Relaxed structures: SnGeS2

In SnGeS2, every S atom was replaced by O, Se or Te. Each began in the structure of SnGeS2, and the atoms and the lattice relaxed within its symmetry.

SnGeSe2 (Pmc21), held on the lattice of SnGeS2, relaxed in rev-vdW-DF2 (VASP):
{"group": "Pmc2_1", "cell": {"a": 3.842, "b": 4.33, "c": 10.898}, "sites": [["Ge", "2b", 0.5, 0.363, 0.3803], ["Se", "2a", 0, 0.2412, 0.8632], ["Se", "2b", 0.5, 0.2773, 0.1512], ["Sn", "2a", 0, 0.1669, 0.6053]]}
